Trigonal KB2BiO6 from first principles

KB2BiO6 was modelled from KB2SbO6 (R-3) by replacing Sb by Bi.

Method
Structure relaxed by r2SCAN in our DFT code. Also run on that structure: the hybrid HSE06 (VASP). Relaxed separately: PBEsol (our DFT code).

Computing times, on virtual CPUs of a shared AMD EPYC server
Method | k-points | One run
r2SCAN (our DFT code) | 6×6×6 | 53 s on 1 CPU
PBEsol (our DFT code) | 6×6×6 | 28 s on 1 CPU
r2SCAN+D3(BJ) (our DFT code) | 6×6×6 | 60 s on 1 CPU
TASK (VASP) | 6×6×6 | not given
HSE06 (VASP) | 3×3×3 | not given
DD-r2SCANH (our DFT code) | 3×3×3 | 47 s on 1 CPU
HSE06+BSE (VASP) | 6×6×6 | not given
One run is the wall time to compute the 10-atom cell from scratch, at fixed geometry with those k-points, plus any analysis of its bands, orbitals and charges, which differs between methods. One run of DD-r2SCANH (our DFT code) leaves out the run for its permittivity. The time of a method with +BSE in its name includes its semilocal bands and screening, but not the run whose gap it borrows.

Spin-orbit coupling is left out of the properties listed below, though the crystal holds Bi.

Properties
Property | r2SCAN | HSE06 | PBEsol
Band gap (eV) | 2.14 | 3.12 | 1.68
Formation energy (eV/atom) | −1.957 | n/a | −1.865
Volume per atom (Å³) | 13.46 | n/a | 13.52
Mean static permittivity | 7.9 | n/a | 8.6
Bulk modulus (GPa) | n/a | n/a | 51

In r2SCAN the gap is indirect; the valence edge is mainly O p; the conduction edge is mainly O p and Bi s. The hybrid DD-r2SCANH in our DFT code disagrees on the band gap, giving 4.47 eV. Excitons were added by the Bethe-Salpeter equation (HSE06+BSE, in VASP), on r2SCAN bands moved rigidly to the gap of HSE06. In tests, such excitons' binding energies lay 10 to 90% above those of published calculations. The ions are held still. In a polar crystal their screening weakens the real binding, at times severalfold if it is well under 1 eV. HSE06's gap is often 1 to 3 eV too narrow in a wide-gap crystal, and about 1 eV in a thin film, which puts the excitons too low by as much, and an index up to 15% too high. In HSE06+BSE, the lowest direct exciton's binding energy is 1.41 eV and the lowest bright exciton's energy is 2.52 eV. The binding energy counts from the smallest direct gap, and that exciton is dark or weak.

Stability
At 0 K, r2SCAN finds no imaginary vibration at the zone centre.

Structure
The crystal is trigonal (R-3). Its primitive cell in JSON:
{"lattice_angstrom": [[-2.4948, 4.3212, 0.0], [2.4948, 4.3212, 0.0], [-2.4948, -1.4404, -6.2406]], "species": ["B", "B", "O", "O", "O", "O", "O", "O", "K", "Bi"], "fractional": [[0.7717, 0.4566, 0.6848], [0.2283, 0.5434, 0.3152], [0.7357, 0.2056, 0.6949], [0.2643, 0.7944, 0.3051], [0.0587, 0.4306, 0.6949], [0.9413, 0.5694, 0.3051], [0.5107, 0.7536, 0.6949], [0.4893, 0.2464, 0.3051], [0.0, 0.0, 0.0], [0.5, 0.0, 0.5]]}